Computed properties of Nb2CTi (R-3m)

Nb2CTi was derived from Nb2CSi (R-3m; itself made from TaC by substitution) by replacing Si by Ti.

Method
r2SCAN: meta-GGA DFT (VASP), gave the structure
PBE: plane-wave DFT (VASP), relaxed for itself
SevenNet-0: machine-learned potential, relaxed for itself
LDA: all-electron DFT (FLEUR), at the r2SCAN geometry

Computing times, on virtual CPUs of a shared server
Method | k-points | One run
r2SCAN (VASP) | 14×14×14 | not given
PBE (VASP) | 14×14×14 | not given
LDA (FLEUR) | 14×14×14 | 4.8 min on 2 CPUs
LAK (VASP) | 14×14×14 | not given
SevenNet-0 | n/a | under 1 s on 1 CPU
One run is the wall time to compute the 4-atom cell from scratch, at fixed geometry with those k-points, plus any analysis of its bands, orbitals and charges, which differs between methods.

The density of states is a broadened average over interpolated bands, and can be 20% or more from the value at the Fermi level itself. The formation energy's elemental references include diamond-cubic C. The Fermi velocity is from interpolated bands, which at times puts it 10 to 20% too low.

Structure
The crystal is trigonal (R-3m). Its primitive cell in extended XYZ format, in Å:
4
Lattice="-3.0838 0 0 1.5419 -2.6706 0 1.5419 0.8902 7.3541" pbc="T T T"
C 0 0 0
Ti 1.542 -0.89 3.677
Nb 0 0 6.08
Nb 0 -1.78 1.274

Properties
Formation energy (eV/atom): r2SCAN gives −0.388, PBE gives −0.335, SevenNet-0 gives −0.400
Volume per atom (Å³): r2SCAN gives 15.14, PBE gives 15.18, SevenNet-0 gives 15.06
Bulk modulus (GPa): SevenNet-0 gives 172
Density of states at E_F (states/eV per atom): r2SCAN gives 0.88, PBE gives 1.02, LDA gives 1.03
Mean Fermi velocity (10⁵ m/s): r2SCAN gives 3.4, PBE gives 3.0, LDA gives 2.9

It has no band gap in r2SCAN, and the states at the Fermi level are mainly Ti d and Nb d.

Stability
At 0 K, SevenNet-0 finds no imaginary vibration in a supercell of 64 atoms.